Relaxed structures: NiCN2

In NiCN2, every Ni atom was replaced by Fe or Pd. Each began in the structure of NiCN2, and the atoms and the lattice relaxed within its symmetry.

NiCN2 (Cmcm), spin-polarized, relaxed in PBEsol (VASP):
{"group": "Cmcm", "cell": {"a": 3.056, "b": 5.253, "c": 9.187}, "sites": [["C", "4c", 0, 0.3336, 0.25], ["N", "8f", 0, 0.3347, 0.1151], ["Ni", "4a", 0, 0, 0]]}

NiCN2 (Cmcm), spin-polarized, relaxed in r2SCAN (VASP):
{"group": "Cmcm", "cell": {"a": 3.131, "b": 5.399, "c": 9.261}, "sites": [["C", "4c", 0, 0.334, 0.25], ["N", "8f", 0, 0.3346, 0.1173], ["Ni", "4a", 0, 0, 0]]}

NiCN2 (Cmcm), spin-polarized, relaxed in MS1 (VASP):
{"group": "Cmcm", "cell": {"a": 3.169, "b": 5.465, "c": 9.24}, "sites": [["C", "4c", 0, 0.334, 0.25], ["N", "8f", 0, 0.3345, 0.117], ["Ni", "4a", 0, 0, 0]]}

PdCN2 (started in P63/mmc), relaxed in r2SCAN (VASP):
{"group": "Cmcm", "cell": {"a": 3.32, "b": 5.749, "c": 9.414}, "sites": [["C", "4c", 0, 0.3334, 0.25], ["N", "8f", 0, 0.3334, 0.1186], ["Pd", "4a", 0, 0, 0]]}

PdCN2 (P63/mmc), relaxed in MS1 (VASP):
{"group": "P6_3/mmc", "cell": {"a": 3.353, "c": 9.337}, "sites": [["C", "2c", "1/3", "2/3", 0.25], ["N", "4f", "1/3", "2/3", 0.1175], ["Pd", "2a", 0, 0, 0]]}

PdCN2 (Cmcm), held on the lattice of NiCN2, relaxed in PBEsol (VASP):
{"group": "Cmcm", "cell": {"a": 3.056, "b": 5.253, "c": 9.187}, "sites": [["C", "4c", 0, 0.3345, 0.25], ["N", "8f", 0, 0.3345, 0.1166], ["Pd", "4a", 0, 0, 0]]}

PdCN2 (Cmcm), held on the lattice of NiCN2, relaxed in r2SCAN (VASP):
{"group": "Cmcm", "cell": {"a": 3.131, "b": 5.399, "c": 9.261}, "sites": [["C", "4c", 0, 0.3337, 0.25], ["N", "8f", 0, 0.3339, 0.1179], ["Pd", "4a", 0, 0, 0]]}
